Relaxed structures: TaNbCo6

One point defect at a time was put into TaNbCo6: Ta-on-Co antisite; Ta vacancy. The perfect cell has 32 atoms. Its lattice was held, and the atoms relaxed.

TaNbCo6 (Fm-3m), relaxed in PBEsol (VASP):
{"group": "Fm-3m", "cell": {"a": 7.171}, "sites": [["Co", "24d", 0, 0.25, 0.25], ["Nb", "4b", 0, 0, 0.5], ["Ta", "4a", 0, 0, 0]]}

A neutral Ta-on-Co antisite in TaNbCo6 (Fm-3m), 32-atom cell, relaxed in PBEsol (VASP):
{"group": "Cmmm", "cell": {"a": 10.141, "b": 10.141, "c": 7.171}, "sites": [["Co", "2b", 0, 0.5, 0], ["Co", "2c", 0, 0.5, 0.5], ["Co", "2d", 0, 0, 0.5], ["Co", "4e", 0.25, 0.25, 0], ["Co", "4f", 0.25, 0.25, 0.5], ["Co", "16r", 0.125, 0.3754, 0.2547], ["Co", "16r", 0.1281, 0.1287, 0.2485], ["Nb", "4g", 0.2359, 0.5, 0], ["Nb", "4j", 0, 0.2478, 0.5], ["Ta", "2a", 0, 0, 0], ["Ta", "4h", 0.2476, 0, 0.5], ["Ta", "4i", 0, 0.2642, 0]]}

A neutral Ta vacancy in TaNbCo6 (Fm-3m), 32-atom cell, spin-polarized, relaxed in PBEsol (VASP):
{"group": "Pm-3m", "cell": {"a": 7.171}, "sites": [["Co", "12i", 0, 0.2399, 0.2399], ["Co", "12j", 0.2495, 0.2495, 0.5], ["Nb", "1b", 0.5, 0.5, 0.5], ["Nb", "3d", 0, 0, 0.5], ["Ta", "3c", 0, 0.5, 0.5]]}
